Relaxed structures: Sc5TiAs6

One point defect at a time was put into Sc5TiAs6: Sc vacancy (site 2 of 3); As vacancy (site 1 of 2); As interstitial. The perfect cell has 36 atoms. Its lattice was held, and the atoms relaxed.

Sc5TiAs6 (C2/m), relaxed in PBEsol:
{"group": "C2/m", "cell": {"a": 6.559, "b": 11.358, "c": 6.56, "beta": 109.52}, "sites": [["As", "4i", 0.2427, 0.5, 0.2529], ["As", "8j", 0.244, 0.3372, 0.7443], ["Sc", "2a", 0, 0, 0], ["Sc", "4g", 0, 0.3303, 0], ["Sc", "4h", 0, 0.1657, 0.5], ["Ti", "2d", 0, 0.5, 0.5]]}

A neutral Sc vacancy (site 2 of 3) in Sc5TiAs6 (C2/m), 36-atom cell, relaxed in r2SCAN:
35
Lattice="-1.1015 -5.7442 -6.2546 -1.1015 5.7442 -6.2546 8.8503 0 -6.2547" pbc="T T T"
Sc 5.539 -1.892 -15.637
Sc 5.539 1.898 -15.637
As 3.277 -1.865 -14.096
As 0.082 -0.008 -14.095
As 6.698 0.009 -14.088
Sc 4.401 -3.785 -12.513
Sc 7.745 -1.934 -12.518
Sc -2.159 -0.018 -12.505
Sc 4.388 -0.018 -12.513
Sc 1.114 1.906 -12.509
Sc 4.435 3.811 -12.5
As 2.272 -3.903 -10.891
As -1.049 -1.865 -10.922
As 5.563 -1.866 -10.909
As 2.146 -0.008 -10.924
As -1.071 1.879 -10.916
As 5.559 1.861 -10.91
Sc 3.297 -1.907 -9.412
Ti 0.045 -0.024 -9.429
Ti 6.641 0.028 -9.382
Sc 3.3 1.924 -9.354
Sc 0.033 3.837 -9.352
Ti 3.285 5.721 -9.335
As 7.719 -1.866 -7.855
As 1.059 1.841 -7.873
As 7.723 1.861 -7.854
As 4.401 -3.865 -7.848
As 1.088 -1.866 -7.847
As 4.489 -0.003 -7.846
Sc 2.216 0.043 -6.255
Sc -1.071 1.959 -6.251
As 3.344 -1.866 -4.662
As -0.057 -0.003 -4.663
As 6.584 0.009 -4.676
Sc 1.132 1.924 -3.156

A neutral Sc vacancy (site 2 of 3) in Sc5TiAs6 (C2/m), 36-atom cell, relaxed in PBEsol:
35
Lattice="-1.0885 -5.6789 -6.1833 -1.0885 5.6789 -6.1833 8.7504 0 -6.1841" pbc="T T T"
Sc 5.478 -1.873 -15.459
Sc 5.478 1.877 -15.459
As 0.103 -0.041 -13.902
As 6.624 0.007 -13.927
Sc 4.356 -3.739 -12.368
Sc 7.659 -1.92 -12.372
Sc -2.142 -0.014 -12.362
Sc 4.347 -0.014 -12.371
Sc 4.385 3.758 -12.362
As 2.224 -3.823 -10.788
As -1.003 -1.846 -10.804
As 5.499 -1.846 -10.785
As 2.102 -0.041 -10.832
As 5.497 1.845 -10.787
As -1.056 1.858 -10.785
Sc 3.266 -1.883 -9.298
Ti 0.037 -0.016 -9.309
Ti 6.566 0.021 -9.276
Sc 3.261 1.885 -9.264
Sc 0.028 3.796 -9.253
Ti 3.257 5.663 -9.241
As 4.35 -3.821 -7.765
As 1.075 -1.845 -7.758
As 7.634 -1.846 -7.766
As 4.435 0 -7.755
As 7.636 1.845 -7.765
As 1.07 1.856 -7.762
As 4.297 3.833 -7.747
Sc 2.191 -3.775 -6.184
Sc 2.191 0.037 -6.184
Sc -1.062 1.94 -6.183
As 3.307 -1.845 -4.609
As -0.053 0 -4.612
As 6.508 0.007 -4.625
Sc 1.122 1.885 -3.103

A neutral As vacancy (site 1 of 2) in Sc5TiAs6 (C2/m), 36-atom cell, relaxed in r2SCAN:
35
Lattice="-1.1015 -5.7442 -6.2546 -1.1015 5.7442 -6.2546 8.8503 0 -6.2547" pbc="T T T"
Sc 6.644 0 -18.76
As 4.392 0 -17.158
Ti 2.225 0 -15.637
As 3.315 -1.861 -14.103
As 0.059 0 -14.099
As 3.315 1.861 -14.103
Sc 4.43 -3.797 -12.514
Sc 4.363 0 -12.458
Sc 4.43 3.797 -12.514
As -1.079 -1.857 -10.892
As 5.569 -1.868 -10.92
As 2.183 0 -10.94
As -1.079 1.857 -10.892
As 5.569 1.868 -10.92
Ti 0.139 0 -9.477
Sc 6.612 -3.801 -9.399
Sc 3.319 -1.917 -9.371
Ti 6.644 0 -9.38
Sc 3.319 1.917 -9.371
Sc 6.612 3.801 -9.399
As 1.055 -1.854 -7.858
As 1.055 1.854 -7.858
As 7.721 -1.885 -7.849
As 4.486 0 -7.837
As 7.721 1.885 -7.849
Sc 2.21 -3.79 -6.267
Sc 2.208 0 -6.26
Sc 2.21 3.79 -6.267
Sc -1.079 -1.996 -6.214
Sc -1.079 1.996 -6.214
As 3.345 -1.866 -4.659
As -0.07 0 -4.691
As 3.345 1.866 -4.659
Sc 1.108 -1.911 -3.124
Sc 1.108 1.911 -3.124

A neutral As vacancy (site 1 of 2) in Sc5TiAs6 (C2/m), 36-atom cell, relaxed in PBEsol:
35
Lattice="-1.0885 -5.6789 -6.1833 -1.0885 5.6789 -6.1833 8.7504 0 -6.1841" pbc="T T T"
Ti 2.205 0 -15.456
As 3.275 -1.841 -13.942
As 0.06 0 -13.936
As 3.275 1.841 -13.942
Sc 4.381 -3.743 -12.373
Sc -2.177 0 -12.362
Sc 4.381 3.743 -12.373
Sc 4.328 0 -12.318
As 5.507 -1.856 -10.786
As -1.068 -1.843 -10.771
As 2.161 0 -10.821
As -1.068 1.843 -10.771
As 5.507 1.856 -10.786
Ti 0.132 0 -9.37
Sc 6.544 -3.776 -9.283
Sc 3.281 -1.891 -9.265
Ti 6.568 0 -9.278
Sc 3.281 1.891 -9.265
Sc 6.544 3.776 -9.283
As 7.633 -1.859 -7.763
As 1.044 -1.835 -7.77
As 1.044 1.835 -7.77
As 7.633 1.859 -7.763
As 4.437 0 -7.744
Sc 2.184 -3.741 -6.194
Sc -1.076 -1.965 -6.152
Sc 2.183 0 -6.192
Sc -1.076 1.965 -6.152
Sc 2.184 3.741 -6.194
As 3.308 -1.844 -4.604
As -0.063 0 -4.638
As 6.517 0 -4.607
As 3.308 1.844 -4.604
Sc 1.096 -1.889 -3.089
Sc 1.096 1.889 -3.089

A neutral As interstitial in Sc5TiAs6 (C2/m), 36-atom cell, relaxed in r2SCAN (doubtful: the result may have an error that comes from the set-up or the analysis):
37
Lattice="-1.1015 -5.7442 -6.2546 -1.1015 5.7442 -6.2546 8.8503 0 -6.2547" pbc="T T T"
Sc 5.498 -1.79 -15.596
Sc 5.471 1.803 -15.591
As 3.175 1.818 -14.059
As 6.674 -3.665 -13.953
As 0.03 0.036 -14.04
As 6.683 0.03 -14.03
As 6.782 3.867 -13.919
Sc 4.35 0.04 -12.525
Sc 4.353 3.803 -12.467
Sc 7.757 -5.675 -12.431
As 5.404 -2.031 -11.25
As -1.095 -1.818 -10.853
As 2.124 0.015 -10.896
As 5.51 1.97 -10.92
As -1.119 1.933 -10.828
Sc 3.168 -1.975 -9.403
Ti -0.024 0.036 -9.359
Ti 6.916 0.635 -9.406
Sc 3.246 1.971 -9.382
Sc 0.032 -3.754 -9.32
Sc 0.024 3.86 -9.309
Ti 3.261 5.743 -9.336
As 5.822 -1.434 -8.992
As 1.048 -1.832 -7.798
As 4.257 0.061 -7.809
As 1.059 1.887 -7.816
As 4.341 3.89 -7.838
Sc 5.382 1.834 -6.312
Sc 2.153 -3.779 -6.192
Sc -1.058 -1.84 -6.174
Sc 2.12 0.011 -6.196
Sc -1.08 1.943 -6.186
Sc 2.166 3.822 -6.223
As 6.517 -0.006 -4.678
As 3.274 1.851 -4.655
As 3.292 -1.843 -4.637
As -0.008 0.069 -4.591
